Relaxed structures: CdIn15Se16

A second Cd atom was put on In sites at different distances from the first, in Cd-doped InSe. All runs used one cell of 32 atoms, in which the atoms and the lattice relaxed.

CdIn15Se16 (P3m1), spin-polarized, relaxed in r2SCAN+D3(BJ):
{"group": "P3m1", "cell": {"a": 8.093, "c": 16.533}, "sites": [["Cd", "1a", 0, 0, 0.4137], ["In", "1a", 0, 0, 0.5796], ["In", "1b", "1/3", "2/3", 0.0852], ["In", "1b", "1/3", "2/3", 0.9166], ["In", "3d", 0.3335, 0.1667, 0.9165], ["In", "3d", 0.3337, 0.1668, 0.0851], ["In", "3d", 0.5015, 0.0029, 0.5834], ["In", "3d", 0.5029, 0.0058, 0.4145], ["Se", "1b", "1/3", "2/3", 0.3443], ["Se", "1b", "1/3", "2/3", 0.6569], ["Se", "1c", "2/3", "1/3", 0.1599], ["Se", "1c", "2/3", "1/3", 0.8412], ["Se", "3d", 0.1666, 0.3332, 0.1599], ["Se", "3d", 0.1667, 0.3334, 0.8414], ["Se", "3d", 0.3324, 0.1662, 0.6592], ["Se", "3d", 0.3357, 0.1679, 0.3409]]}

CdIn15Se16 (P3m1), spin-polarized, relaxed in rVV10:
{"group": "P3m1", "cell": {"a": 8.264, "c": 16.502}, "sites": [["Cd", "1a", 0, 0, 0.4108], ["In", "1a", 0, 0, 0.5795], ["In", "1b", "1/3", "2/3", 0.0868], ["In", "1b", "1/3", "2/3", 0.9148], ["In", "3d", 0.3335, 0.1667, 0.9146], ["In", "3d", 0.3337, 0.1668, 0.0865], ["In", "3d", 0.5016, 0.0032, 0.5857], ["In", "3d", 0.5027, 0.0054, 0.4135], ["Se", "1b", "1/3", "2/3", 0.341], ["Se", "1b", "1/3", "2/3", 0.6607], ["Se", "1c", "2/3", "1/3", 0.1631], ["Se", "1c", "2/3", "1/3", 0.8376], ["Se", "3d", 0.1665, 0.3331, 0.1633], ["Se", "3d", 0.1667, 0.3334, 0.8378], ["Se", "3d", 0.3318, 0.1659, 0.6628], ["Se", "3d", 0.3361, 0.1681, 0.3378]]}

CdIn15Se16 (P3m1), spin-polarized, relaxed in r2SCAN+D4:
{"group": "P3m1", "cell": {"a": 8.105, "c": 16.616}, "sites": [["Cd", "1a", 0, 0, 0.4141], ["In", "1a", 0, 0, 0.5796], ["In", "1b", "1/3", "2/3", 0.0848], ["In", "1b", "1/3", "2/3", 0.9168], ["In", "3d", 0.3335, 0.1667, 0.9167], ["In", "3d", 0.3337, 0.1668, 0.0847], ["In", "3d", 0.5014, 0.0029, 0.5831], ["In", "3d", 0.5029, 0.0058, 0.4149], ["Se", "1b", "1/3", "2/3", 0.3451], ["Se", "1b", "1/3", "2/3", 0.6561], ["Se", "1c", "2/3", "1/3", 0.1592], ["Se", "1c", "2/3", "1/3", 0.8419], ["Se", "3d", 0.1666, 0.3332, 0.1591], ["Se", "3d", 0.1666, 0.3333, 0.8421], ["Se", "3d", 0.3326, 0.1663, 0.6585], ["Se", "3d", 0.3357, 0.1679, 0.3417]]}

CdIn7Se8 (P-6m2), close pair, relaxed in r2SCAN+D3(BJ):
{"group": "P-6m2", "cell": {"a": 8.137, "c": 16.88}, "sites": [["Cd", "2g", 0, 0, 0.3627], ["In", "2h", "1/3", "2/3", 0.0829], ["In", "6n", 0.0061, 0.503, 0.4179], ["In", "6n", 0.3331, 0.1666, 0.0824], ["Se", "2h", "1/3", "2/3", 0.3408], ["Se", "2i", "2/3", "1/3", 0.1548], ["Se", "6n", 0.1664, 0.3328, 0.1562], ["Se", "6n", 0.3568, 0.1784, 0.3417]]}

CdIn7Se8 (P-6m2), close pair, relaxed in rVV10:
{"group": "P-6m2", "cell": {"a": 8.303, "c": 16.459}, "sites": [["Cd", "2g", 0, 0, 0.0963], ["In", "2h", "1/3", "2/3", 0.4139], ["In", "6n", 0.0031, 0.5015, 0.0852], ["In", "6n", 0.3346, 0.1673, 0.4138], ["Se", "2h", "1/3", "2/3", 0.1641], ["Se", "2i", "2/3", "1/3", 0.3357], ["Se", "6n", 0.1664, 0.3328, 0.3376], ["Se", "6n", 0.3385, 0.1693, 0.1587]]}

CdIn7Se8 (P-6m2), close pair, relaxed in r2SCAN+D4:
{"group": "P-6m2", "cell": {"a": 8.148, "c": 16.986}, "sites": [["Cd", "2g", 0, 0, 0.3626], ["In", "2h", "1/3", "2/3", 0.0825], ["In", "6n", 0.0058, 0.5029, 0.4183], ["In", "6n", 0.3332, 0.1666, 0.082], ["Se", "2h", "1/3", "2/3", 0.3419], ["Se", "2i", "2/3", "1/3", 0.1539], ["Se", "6n", 0.1664, 0.3329, 0.1553], ["Se", "6n", 0.3569, 0.1784, 0.3424]]}

CdIn7Se8 (Pm), middle pair, relaxed in r2SCAN+D3(BJ):
{"group": "Pm", "cell": {"a": 7.041, "b": 4.068, "c": 16.351, "beta": 90.1}, "sites": [["Cd", "1a", 0.335, 0, 0.5896], ["In", "1a", 0.3356, 0, 0.4196], ["In", "1a", 0.9983, 0, 0.9126], ["In", "1a", 0.9992, 0, 0.0833], ["In", "1b", 0.4992, 0.5, 0.9129], ["In", "1b", 0.4996, 0.5, 0.0835], ["In", "1b", 0.8314, 0.5, 0.5879], ["In", "1b", 0.836, 0.5, 0.4177], ["Se", "1a", 0.002, 0, 0.3417], ["Se", "1a", 0.6645, 0, 0.8378], ["Se", "1a", 0.6662, 0, 0.1591], ["Se", "1a", 0.9974, 0, 0.658], ["Se", "1b", 0.1655, 0.5, 0.8382], ["Se", "1b", 0.1663, 0.5, 0.1586], ["Se", "1b", 0.5012, 0.5, 0.3426], ["Se", "1b", 0.5026, 0.5, 0.6568]]}

CdIn7Se8 (Pm), middle pair, relaxed in rVV10:
{"group": "Pm", "cell": {"a": 7.188, "b": 4.151, "c": 16.355, "beta": 90.07}, "sites": [["Cd", "1b", 0.3354, 0.5, 0.5914], ["In", "1a", 0.4992, 0, 0.9118], ["In", "1a", 0.4994, 0, 0.0855], ["In", "1a", 0.8314, 0, 0.5885], ["In", "1a", 0.8356, 0, 0.4151], ["In", "1b", 0.3359, 0.5, 0.4187], ["In", "1b", 0.998, 0.5, 0.9115], ["In", "1b", 0.9988, 0.5, 0.0852], ["Se", "1a", 0.1655, 0, 0.8353], ["Se", "1a", 0.166, 0, 0.1622], ["Se", "1a", 0.501, 0, 0.3389], ["Se", "1a", 0.5031, 0, 0.6598], ["Se", "1b", 0.0025, 0.5, 0.338], ["Se", "1b", 0.6644, 0.5, 0.8349], ["Se", "1b", 0.666, 0.5, 0.1628], ["Se", "1b", 0.9976, 0.5, 0.6605]]}

CdIn7Se8 (Pm), middle pair, relaxed in r2SCAN+D4:
{"group": "Pm", "cell": {"a": 7.053, "b": 4.075, "c": 16.43, "beta": 90.1}, "sites": [["Cd", "1b", 0.3353, 0.5, 0.5894], ["In", "1a", 0.4988, 0, 0.9132], ["In", "1a", 0.4992, 0, 0.0832], ["In", "1a", 0.8319, 0, 0.5876], ["In", "1a", 0.8366, 0, 0.418], ["In", "1b", 0.3361, 0.5, 0.4198], ["In", "1b", 0.9978, 0.5, 0.913], ["In", "1b", 0.9987, 0.5, 0.0831], ["Se", "1a", 0.165, 0, 0.839], ["Se", "1a", 0.1659, 0, 0.1579], ["Se", "1a", 0.5017, 0, 0.3434], ["Se", "1a", 0.503, 0, 0.656], ["Se", "1b", 0.0025, 0.5, 0.3424], ["Se", "1b", 0.6641, 0.5, 0.8385], ["Se", "1b", 0.6658, 0.5, 0.1584], ["Se", "1b", 0.9977, 0.5, 0.6573]]}

CdIn7Se8 (Cm), far pair, relaxed in r2SCAN+D3(BJ):
{"group": "Cm", "cell": {"a": 14.067, "b": 8.134, "c": 16.37, "beta": 90.01}, "sites": [["Cd", "2a", 0.333, 0, 0.5878], ["Cd", "2a", 0.3332, 0.5, 0.412], ["In", "2a", 0.0006, 0, 0.9148], ["In", "2a", 0.0007, 0.5, 0.0853], ["In", "2a", 0.0008, 0.5, 0.9148], ["In", "2a", 0.0008, 0, 0.0853], ["In", "2a", 0.331, 0.5, 0.5821], ["In", "2a", 0.3313, 0, 0.4179], ["In", "4b", 0.0829, 0.2527, 0.5849], ["In", "4b", 0.083, 0.2476, 0.4152], ["In", "4b", 0.2504, 0.2501, 0.9148], ["In", "4b", 0.2504, 0.2499, 0.0852], ["Se", "2a", 0.0011, 0.5, 0.6589], ["Se", "2a", 0.0013, 0, 0.3412], ["Se", "2a", 0.1674, 0, 0.8394], ["Se", "2a", 0.1674, 0.5, 0.8396], ["Se", "2a", 0.1675, 0.5, 0.1607], ["Se", "2a", 0.1675, 0, 0.1605], ["Se", "2a", 0.4989, 0.5, 0.6571], ["Se", "2a", 0.499, 0, 0.3427], ["Se", "4b", 0.249, 0.2529, 0.6568], ["Se", "4b", 0.2491, 0.247, 0.3432], ["Se", "4b", 0.4172, 0.2499, 0.8399], ["Se", "4b", 0.4172, 0.2501, 0.1602]]}

CdIn7Se8 (Cm), far pair, relaxed in rVV10:
{"group": "Cm", "cell": {"a": 14.362, "b": 8.299, "c": 16.367, "beta": 90.0}, "sites": [["Cd", "2a", 0.1672, 0, 0.5909], ["Cd", "2a", 0.1672, 0.5, 0.4091], ["In", "2a", 0.1685, 0.5, 0.5817], ["In", "2a", 0.1686, 0, 0.4183], ["In", "2a", 0.4992, 0.5, 0.9134], ["In", "2a", 0.4993, 0, 0.0866], ["In", "2a", 0.4994, 0, 0.913], ["In", "2a", 0.4994, 0.5, 0.087], ["In", "4b", 0.2497, 0.2501, 0.9132], ["In", "4b", 0.2497, 0.2499, 0.0868], ["In", "4b", 0.4168, 0.2521, 0.5865], ["In", "4b", 0.4168, 0.2478, 0.4135], ["Se", "2a", 0.0011, 0.5, 0.6604], ["Se", "2a", 0.0012, 0, 0.3396], ["Se", "2a", 0.3326, 0, 0.8359], ["Se", "2a", 0.3327, 0.5, 0.1641], ["Se", "2a", 0.3327, 0.5, 0.8363], ["Se", "2a", 0.3327, 0, 0.1637], ["Se", "2a", 0.4987, 0.5, 0.662], ["Se", "2a", 0.4988, 0, 0.338], ["Se", "4b", 0.0829, 0.2498, 0.8366], ["Se", "4b", 0.0829, 0.2502, 0.1634], ["Se", "4b", 0.2507, 0.2537, 0.6601], ["Se", "4b", 0.2508, 0.2463, 0.3399]]}

CdIn7Se8 (Cm), far pair, relaxed in r2SCAN+D4:
{"group": "Cm", "cell": {"a": 14.089, "b": 8.147, "c": 16.451, "beta": 90.0}, "sites": [["Cd", "2a", 0.3329, 0.5, 0.5876], ["Cd", "2a", 0.3329, 0, 0.4124], ["In", "2a", 0.0008, 0.5, 0.9151], ["In", "2a", 0.0008, 0, 0.0849], ["In", "2a", 0.0009, 0, 0.915], ["In", "2a", 0.0009, 0.5, 0.0849], ["In", "2a", 0.331, 0.5, 0.4181], ["In", "2a", 0.3311, 0, 0.5819], ["In", "4b", 0.0828, 0.2526, 0.4154], ["In", "4b", 0.0828, 0.2474, 0.5846], ["In", "4b", 0.2505, 0.2499, 0.9151], ["In", "4b", 0.2505, 0.2501, 0.0849], ["Se", "2a", 0.0011, 0.5, 0.3418], ["Se", "2a", 0.0011, 0, 0.6581], ["Se", "2a", 0.1676, 0.5, 0.8401], ["Se", "2a", 0.1676, 0, 0.1599], ["Se", "2a", 0.1676, 0, 0.8403], ["Se", "2a", 0.1676, 0.5, 0.1597], ["Se", "2a", 0.4988, 0.5, 0.3435], ["Se", "2a", 0.4989, 0, 0.6565], ["Se", "4b", 0.2489, 0.253, 0.344], ["Se", "4b", 0.2489, 0.247, 0.656], ["Se", "4b", 0.4173, 0.25, 0.8406], ["Se", "4b", 0.4174, 0.25, 0.1594]]}
